Relaxed structures: Hf5Zn

One point defect at a time was put into Hf5Zn: Zn vacancy; Hf vacancy (site 2 of 3); Hf interstitial. The perfect cell has 24 atoms. Its lattice was held, and the atoms relaxed.

A neutral Zn vacancy in Hf5Zn (P4/mmm), 24-atom cell, relaxed in r2SCAN:
{"group": "I4/mmm", "cell": {"a": 6.365, "c": 24.88}, "sites": [["Hf", "4e", 0, 0, 0.1569], ["Hf", "4e", 0, 0, 0.3414], ["Hf", "8f", 0.25, 0.25, 0.25], ["Hf", "8g", 0, 0.5, 0.1577], ["Hf", "16m", 0.2441, 0.2441, 0.4295], ["Zn", "2a", 0, 0, 0], ["Zn", "4c", 0, 0.5, 0]]}

A neutral Zn vacancy in Hf5Zn (P4/mmm), 24-atom cell, relaxed in PBEsol:
{"group": "I4/mmm", "cell": {"a": 6.286, "c": 24.635}, "sites": [["Hf", "4e", 0, 0, 0.1573], ["Hf", "4e", 0, 0, 0.3408], ["Hf", "8f", 0.25, 0.25, 0.25], ["Hf", "8g", 0, 0.5, 0.1583], ["Hf", "16m", 0.2435, 0.2435, 0.429], ["Zn", "2a", 0, 0, 0], ["Zn", "4c", 0, 0.5, 0]]}

A neutral Hf vacancy (site 2 of 3) in Hf5Zn (P4/mmm), 24-atom cell, relaxed in r2SCAN:
{"group": "I4mm", "cell": {"a": 6.365, "c": 24.88}, "sites": [["Hf", "2a", 0, 0, 0.0008], ["Hf", "2a", 0, 0, 0.3277], ["Hf", "2a", 0, 0, 0.502], ["Hf", "2a", 0, 0, 0.6814], ["Hf", "2a", 0, 0, 0.8191], ["Hf", "4b", 0, 0.5, 0.0034], ["Hf", "4b", 0, 0.5, 0.1797], ["Hf", "4b", 0, 0.5, 0.3203], ["Hf", "8c", 0.2425, 0.2425, 0.5921], ["Hf", "8c", 0.2453, 0.2453, 0.9095], ["Zn", "8c", 0.2174, 0.2174, 0.2449]]}

A neutral Hf vacancy (site 2 of 3) in Hf5Zn (P4/mmm), 24-atom cell, relaxed in PBEsol:
{"group": "I4mm", "cell": {"a": 6.286, "c": 24.635}, "sites": [["Hf", "2a", 0, 0, 0.0014], ["Hf", "2a", 0, 0, 0.3285], ["Hf", "2a", 0, 0, 0.5012], ["Hf", "2a", 0, 0, 0.6812], ["Hf", "2a", 0, 0, 0.8193], ["Hf", "4b", 0, 0.5, 0.0028], ["Hf", "4b", 0, 0.5, 0.1784], ["Hf", "4b", 0, 0.5, 0.3207], ["Hf", "8c", 0.2445, 0.2445, 0.5921], ["Hf", "8c", 0.2461, 0.2461, 0.9104], ["Zn", "8c", 0.217, 0.217, 0.2445]]}

A neutral Hf interstitial in Hf5Zn (P4/mmm), 24-atom cell, relaxed in r2SCAN:
25
Lattice="0 6.3648 0 -6.3648 0 0 3.1824 3.1824 12.4402" pbc="T T T"
Hf -6.207 0.157 0.023
Hf -3.342 0.158 0.022
Hf -6.207 3.023 0.022
Hf -3.344 3.021 0.021
Hf -1.592 4.773 1.968
Hf -1.592 1.592 2.1
Hf -4.773 4.772 2.1
Hf -4.772 1.593 2.335
Hf -3.133 3.232 4.179
Hf -0.047 3.231 4.174
Hf -3.134 6.317 4.174
Hf -0.047 6.318 4.171
Hf -4.774 1.591 5.948
Zn -1.589 1.587 6.002
Zn -4.778 4.776 6.002
Zn -1.583 4.782 5.966
Hf -3.081 3.284 7.809
Hf -0.1 3.282 7.813
Hf -3.083 6.265 7.813
Hf -0.098 6.267 7.82
Zn 1.597 7.961 8.748
Hf -1.591 4.774 10.065
Hf 1.593 4.763 10.092
Hf -1.602 7.958 10.092
Hf 1.587 7.952 11.165

A neutral Hf interstitial in Hf5Zn (P4/mmm), 24-atom cell, relaxed in PBEsol:
25
Lattice="0 6.2864 0 -6.2864 0 0 3.1432 3.1432 12.3174" pbc="T T T"
Hf -6.138 0.148 0.038
Hf -3.297 0.149 0.034
Hf -6.137 2.99 0.034
Hf -3.297 2.989 0.03
Hf -1.574 4.712 1.934
Hf -1.574 1.573 2.075
Hf -4.714 4.712 2.075
Hf -4.712 1.575 2.304
Hf -3.098 3.189 4.136
Hf -0.044 3.186 4.128
Hf -3.1 6.242 4.128
Hf -0.042 6.245 4.12
Hf -4.715 1.572 5.892
Zn -1.567 1.563 5.941
Zn -4.724 4.719 5.941
Zn -1.557 4.729 5.892
Hf -3.039 3.248 7.722
Hf -0.103 3.244 7.735
Hf -3.043 6.184 7.735
Hf -0.098 6.188 7.748
Zn 1.582 7.869 8.678
Hf -1.574 4.712 9.97
Hf 1.573 4.703 9.988
Hf -1.583 7.859 9.988
Hf 1.568 7.854 11.068
